Relaxed structures: MgZn2O3

Biaxial strain was applied to MgZn2O3 in the (100) plane. Positive strain is tensile. Indices refer to the conventional cell of the ordered crystal (Cm). On the hexagonal axes of the simpler crystal in which Mg and Zn aren't told apart, (100) is of the type {10-12}. The atoms and the rest of the lattice relaxed, so that the only stress is the imposed one.

MgZn2O3 (Cm), relaxed in r2SCAN (VASP):
{"group": "Cm", "cell": {"a": 11.772, "b": 3.257, "c": 7.642, "beta": 104.05}, "sites": [["Mg", "2a", 0.113, 0, 0.22], ["Mg", "2a", 0.4447, 0, 0.8865], ["O", "2a", 0.0931, 0.5, 0.0726], ["O", "2a", 0.1498, 0.5, 0.6833], ["O", "2a", 0.2614, 0, 0.4046], ["O", "2a", 0.3178, 0, 0.0155], ["O", "2a", 0.4282, 0.5, 0.7406], ["O", "2a", 0.4859, 0.5, 0.3473], ["Zn", "2a", 0.0547, 0, 0.6096], ["Zn", "2a", 0.2217, 0.5, 0.9461], ["Zn", "2a", 0.2788, 0.5, 0.5557], ["Zn", "2a", 0.3902, 0, 0.2787]]}

MgZn2O3 (Cm), +1.2% biaxial strain in the (100) plane, relaxed in r2SCAN (VASP):
{"group": "Cm", "cell": {"a": 11.639, "b": 3.296, "c": 7.734, "beta": 104.55}, "sites": [["Mg", "2a", 0.1129, 0, 0.2187], ["Mg", "2a", 0.4442, 0, 0.8851], ["O", "2a", 0.0936, 0.5, 0.0742], ["O", "2a", 0.1494, 0.5, 0.6834], ["O", "2a", 0.2623, 0, 0.4065], ["O", "2a", 0.3175, 0, 0.0158], ["O", "2a", 0.4287, 0.5, 0.7423], ["O", "2a", 0.4858, 0.5, 0.3474], ["Zn", "2a", 0.0545, 0, 0.6089], ["Zn", "2a", 0.2216, 0.5, 0.9457], ["Zn", "2a", 0.2782, 0.5, 0.5543], ["Zn", "2a", 0.3906, 0, 0.2783]]}

MgZn2O3 (Cm), +1.2% biaxial strain in the (100) plane, relaxed in PBEsol (VASP):
{"group": "Cm", "cell": {"a": 11.641, "b": 3.298, "c": 7.735, "beta": 104.57}, "sites": [["Mg", "2a", 0.1133, 0, 0.2188], ["Mg", "2a", 0.4438, 0, 0.8846], ["O", "2a", 0.0937, 0.5, 0.0738], ["O", "2a", 0.1495, 0.5, 0.6833], ["O", "2a", 0.263, 0, 0.4074], ["O", "2a", 0.317, 0, 0.0164], ["O", "2a", 0.4287, 0.5, 0.7414], ["O", "2a", 0.4856, 0.5, 0.3476], ["Zn", "2a", 0.0545, 0, 0.609], ["Zn", "2a", 0.2213, 0.5, 0.9456], ["Zn", "2a", 0.2784, 0.5, 0.5542], ["Zn", "2a", 0.3907, 0, 0.2785]]}

MgZn2O3 (Cm), +2.4% biaxial strain in the (100) plane, relaxed in r2SCAN (VASP):
{"group": "Cm", "cell": {"a": 11.515, "b": 3.335, "c": 7.826, "beta": 105.1}, "sites": [["Mg", "2a", 0.1128, 0, 0.2176], ["Mg", "2a", 0.4435, 0, 0.884], ["O", "2a", 0.0941, 0.5, 0.0757], ["O", "2a", 0.1489, 0.5, 0.6832], ["O", "2a", 0.2634, 0, 0.4083], ["O", "2a", 0.3169, 0, 0.0159], ["O", "2a", 0.4292, 0.5, 0.7442], ["O", "2a", 0.4858, 0.5, 0.3475], ["Zn", "2a", 0.0543, 0, 0.6087], ["Zn", "2a", 0.2214, 0.5, 0.945], ["Zn", "2a", 0.2778, 0.5, 0.5528], ["Zn", "2a", 0.3912, 0, 0.2777]]}

MgZn2O3 (Cm), +2.4% biaxial strain in the (100) plane, relaxed in PBEsol (VASP):
{"group": "Cm", "cell": {"a": 11.512, "b": 3.337, "c": 7.827, "beta": 105.13}, "sites": [["Mg", "2a", 0.1129, 0, 0.2175], ["Mg", "2a", 0.4433, 0, 0.8832], ["O", "2a", 0.0943, 0.5, 0.0753], ["O", "2a", 0.1492, 0.5, 0.6833], ["O", "2a", 0.2637, 0, 0.4092], ["O", "2a", 0.3167, 0, 0.0165], ["O", "2a", 0.4293, 0.5, 0.7431], ["O", "2a", 0.4854, 0.5, 0.3478], ["Zn", "2a", 0.0545, 0, 0.6086], ["Zn", "2a", 0.2214, 0.5, 0.9452], ["Zn", "2a", 0.2779, 0.5, 0.5526], ["Zn", "2a", 0.3909, 0, 0.2782]]}

MgZn2O3 (Cm), +3.6% biaxial strain in the (100) plane, relaxed in r2SCAN (VASP):
{"group": "Cm", "cell": {"a": 11.399, "b": 3.374, "c": 7.918, "beta": 105.75}, "sites": [["Mg", "2a", 0.1124, 0, 0.2163], ["Mg", "2a", 0.4429, 0, 0.8827], ["O", "2a", 0.095, 0.5, 0.077], ["O", "2a", 0.1486, 0.5, 0.6832], ["O", "2a", 0.2643, 0, 0.4098], ["O", "2a", 0.3168, 0, 0.016], ["O", "2a", 0.4297, 0.5, 0.7456], ["O", "2a", 0.4856, 0.5, 0.3476], ["Zn", "2a", 0.0542, 0, 0.6087], ["Zn", "2a", 0.2216, 0.5, 0.945], ["Zn", "2a", 0.2769, 0.5, 0.5509], ["Zn", "2a", 0.3915, 0, 0.2778]]}

MgZn2O3 (Cm), +3.6% biaxial strain in the (100) plane, relaxed in PBEsol (VASP):
{"group": "Cm", "cell": {"a": 11.392, "b": 3.377, "c": 7.919, "beta": 105.76}, "sites": [["Mg", "2a", 0.1125, 0, 0.2164], ["Mg", "2a", 0.4426, 0, 0.8819], ["O", "2a", 0.095, 0.5, 0.0768], ["O", "2a", 0.1489, 0.5, 0.6831], ["O", "2a", 0.2647, 0, 0.4109], ["O", "2a", 0.3163, 0, 0.0165], ["O", "2a", 0.43, 0.5, 0.7448], ["O", "2a", 0.4851, 0.5, 0.3479], ["Zn", "2a", 0.0544, 0, 0.6083], ["Zn", "2a", 0.2213, 0.5, 0.945], ["Zn", "2a", 0.2773, 0.5, 0.5511], ["Zn", "2a", 0.3911, 0, 0.2779]]}

MgZn2O3 (Cm), +3.6% biaxial strain in the (100) plane, other dimensions held, relaxed in r2SCAN (VASP):
{"group": "Cm", "cell": {"a": 11.797, "b": 3.374, "c": 7.917, "beta": 104.53}, "sites": [["Mg", "2a", 0.1124, 0, 0.2182], ["Mg", "2a", 0.4444, 0, 0.8843], ["O", "2a", 0.0942, 0.5, 0.0737], ["O", "2a", 0.1493, 0.5, 0.6838], ["O", "2a", 0.262, 0, 0.4068], ["O", "2a", 0.3178, 0, 0.0164], ["O", "2a", 0.4284, 0.5, 0.7416], ["O", "2a", 0.4853, 0.5, 0.3481], ["Zn", "2a", 0.0548, 0, 0.6093], ["Zn", "2a", 0.2226, 0.5, 0.9457], ["Zn", "2a", 0.2778, 0.5, 0.5537], ["Zn", "2a", 0.3904, 0, 0.2789]]}

MgZn2O3 (Cm), +3.6% biaxial strain in the (100) plane, other dimensions held, relaxed in PBEsol (VASP):
{"group": "Cm", "cell": {"a": 11.803, "b": 3.377, "c": 7.919, "beta": 104.57}, "sites": [["Mg", "2a", 0.1131, 0, 0.2187], ["Mg", "2a", 0.4438, 0, 0.884], ["O", "2a", 0.0941, 0.5, 0.0737], ["O", "2a", 0.1495, 0.5, 0.6832], ["O", "2a", 0.263, 0, 0.4081], ["O", "2a", 0.3168, 0, 0.0167], ["O", "2a", 0.4289, 0.5, 0.7411], ["O", "2a", 0.4851, 0.5, 0.3481], ["Zn", "2a", 0.0547, 0, 0.6087], ["Zn", "2a", 0.2213, 0.5, 0.9454], ["Zn", "2a", 0.2787, 0.5, 0.5541], ["Zn", "2a", 0.3904, 0, 0.2787]]}
